Relaxed structures: Sn2SSe

A uniaxial stress strained Sn2SSe along [100]. Positive strain is tensile. Indices refer to the conventional cell of the ordered crystal (P4/mmm). On the cubic axes of the simpler crystal in which S and Se aren't told apart, [100] is of the type <110>. The atoms and the rest of the lattice relaxed, so that the only stress is the imposed one.

Sn2SSe (P4/mmm), -1.6% uniaxial strain along [100], relaxed in PBE:
{"group": "Pmmm", "cell": {"a": 4.143, "b": 4.254, "c": 5.96}, "sites": [["S", "1a", 0, 0, 0], ["Se", "1h", 0.5, 0.5, 0.5], ["Sn", "1c", 0, 0, 0.5], ["Sn", "1f", 0.5, 0.5, 0]]}

Sn2SSe (P4/mmm), -0.8% uniaxial strain along [100], relaxed in PBE:
{"group": "Pmmm", "cell": {"a": 4.177, "b": 4.229, "c": 5.961}, "sites": [["S", "1a", 0, 0, 0], ["Se", "1h", 0.5, 0.5, 0.5], ["Sn", "1c", 0, 0, 0.5], ["Sn", "1f", 0.5, 0.5, 0]]}

Sn2SSe (P4/mmm), +0.8% uniaxial strain along [100], relaxed in PBE:
{"group": "Pmmm", "cell": {"a": 4.193, "b": 4.244, "c": 5.956}, "sites": [["S", "1g", 0, 0.5, 0.5], ["Se", "1b", 0.5, 0, 0], ["Sn", "1d", 0.5, 0, 0.5], ["Sn", "1e", 0, 0.5, 0]]}

Sn2SSe (P4/mmm), +1.6% uniaxial strain along [100], relaxed in PBE:
{"group": "Pmmm", "cell": {"a": 4.17, "b": 4.278, "c": 5.952}, "sites": [["S", "1g", 0, 0.5, 0.5], ["Se", "1b", 0.5, 0, 0], ["Sn", "1d", 0.5, 0, 0.5], ["Sn", "1e", 0, 0.5, 0]]}

Sn2SSe (P4/mmm), +1.6% uniaxial strain along [100], other dimensions held, relaxed in PBE:
{"group": "Pmmm", "cell": {"a": 4.211, "b": 4.278, "c": 5.959}, "sites": [["S", "1g", 0, 0.5, 0.5], ["Se", "1b", 0.5, 0, 0], ["Sn", "1d", 0.5, 0, 0.5], ["Sn", "1e", 0, 0.5, 0]]}
